Relaxed structures: Ta6GaPb

In Ta6GaPb, every Ta atom was replaced by Ti, Cr, Nb or Hf. Each began in the structure of Ta6GaPb, and the atoms and the lattice relaxed within its symmetry.

Hf6GaPb (Pm-3), held on the lattice of Ta6GaPb, relaxed in PBE (GPAW):
{"group": "Pm-3", "cell": {"a": 5.291}, "sites": [["Ga", "1a", 0, 0, 0], ["Hf", "6f", 0, 0.5, 0.246], ["Pb", "1b", 0.5, 0.5, 0.5]]}
